Relaxed structures: Ga4AlAs5

One point defect at a time was put into Ga4AlAs5: Ga vacancy (site 1 of 4); As vacancy (site 5 of 5); As interstitial. The perfect cell has 30 atoms. Its lattice was held, and the atoms relaxed.

Ga4AlAs5 (Cm), relaxed in LDA (GPAW):
{"group": "Cm", "cell": {"a": 13.21, "b": 3.986, "c": 9.755, "beta": 119.54}, "sites": [["Al", "2a", 0.4997, 0.5, 0.9995], ["As", "2a", 0.0002, 0, 0.2498], ["As", "2a", 0.1, 0.5, 0.6503], ["As", "2a", 0.1998, 0, 0.05], ["As", "2a", 0.2999, 0.5, 0.4498], ["As", "2a", 0.4003, 0, 0.8503], ["Ga", "2a", 0.0999, 0.5, 0.4004], ["Ga", "2a", 0.2001, 0, 0.8001], ["Ga", "2a", 0.3003, 0.5, 0.2001], ["Ga", "2a", 0.3998, 0, 0.5997]]}

A neutral Ga vacancy (site 1 of 4) in Ga4AlAs5 (Cm), 30-atom cell, relaxed in LDA (GPAW):
29
Lattice="-6.605 -5.9789 0.0021 -6.605 5.9789 0.0021 4.8063 0 -8.4885" pbc="T T T"
Al -1.711 -2.004 -8.471
Al -8.316 0.011 -8.469
Al -1.874 1.993 -8.424
As 0.573 1.993 -8.053
As 0.697 -2.191 -7.91
As -5.908 0.198 -7.908
Ga -5.407 -1.944 -6.807
Ga 1.198 -0.049 -6.809
As -2.986 -2.001 -6.366
As -9.591 0.008 -6.364
As -3.312 1.993 -6.408
Ga -2.297 -3.986 -5.076
Ga -2.458 0.052 -5.13
Ga -2.458 3.934 -5.13
As -6.441 1.993 -4.955
As -6.624 -2.003 -4.68
As -0.019 0.01 -4.682
Ga -6.046 0.074 -3.463
Ga -6.046 3.912 -3.463
Ga -5.982 -3.986 -3.391
As -3.554 -3.986 -2.954
As -3.632 -0.015 -2.967
As -3.632 4.001 -2.967
Ga -3.024 1.993 -1.699
Ga -3.018 -1.993 -1.607
Ga -9.622 0 -1.605
As -7.197 -3.986 -1.258
As -7.182 0.003 -1.277
As -7.182 3.983 -1.277

A neutral As vacancy (site 5 of 5) in Ga4AlAs5 (Cm), 30-atom cell, relaxed in LDA (GPAW):
29
Lattice="-6.605 -5.9789 0.0021 -6.605 5.9789 0.0021 4.8063 0 -8.4885" pbc="T T T"
Al -2.16 1.993 -8.177
As 0.651 -2.011 -8.063
As -5.954 0.018 -8.061
As 0.389 1.993 -7.992
Ga -4.882 1.993 -6.933
Ga -5.426 -2.003 -6.788
Ga 1.179 0.01 -6.79
As -3.006 -1.971 -6.376
As -3.006 5.957 -6.376
Ga -2.425 0.099 -5.159
Ga -2.425 3.887 -5.159
Ga -2.308 -3.986 -5.117
As -6.443 1.993 -4.835
As -6.626 -1.986 -4.648
As -0.021 -0.006 -4.65
Ga -5.997 -3.986 -3.389
Ga -6.038 0.07 -3.382
Ga -6.038 3.916 -3.382
As -3.554 -3.986 -2.987
As -3.624 0.035 -3.009
As -3.624 3.951 -3.009
Ga -2.987 -1.959 -1.719
Ga -9.592 -0.034 -1.717
Ga -3.109 1.993 -1.637
As -7.254 -3.986 -1.26
As -7.205 0.035 -1.206
As -7.205 3.951 -1.206
Al -6.585 -2.01 0.002
Al -13.189 0.017 0.004

A neutral As interstitial in Ga4AlAs5 (Cm), 30-atom cell, relaxed in LDA (GPAW):
31
Lattice="-6.605 -5.9789 0.0021 -6.605 5.9789 0.0021 4.8063 0 -8.4885" pbc="T T T"
Al -1.79 1.97 -8.463
Al -1.882 -1.993 -8.425
Al -1.711 -5.701 -8.341
As -5.933 0.016 -8.108
As 0.602 2.08 -8.086
As 0.479 -1.943 -7.928
Ga -5.302 1.991 -6.876
Ga -5.405 -1.945 -6.761
Ga 1.227 0.106 -6.8
As -3.031 -1.955 -6.305
As -2.938 1.993 -6.306
As -2.987 -5.794 -6.24
Ga -2.352 4.069 -5.143
Ga -2.354 -3.855 -4.955
Ga -2.406 0.007 -5.029
As -6.512 1.995 -4.8
As -6.588 -1.931 -4.659
As 0.004 0.087 -4.709
Ga -5.789 4.07 -3.645
Ga -6.015 -3.938 -3.409
Ga -5.992 0.062 -3.392
As -3.484 4.049 -3.01
As -3.643 -3.902 -2.899
As -3.599 0.056 -2.925
As -7.345 3.075 -2.174
Ga -9.56 0.054 -1.728
Ga -3.004 2.058 -1.697
Ga -3.188 -1.9 -1.575
As -7.215 -3.917 -1.294
As -7.178 -0.028 -1.245
As -7.728 4.243 -0.095
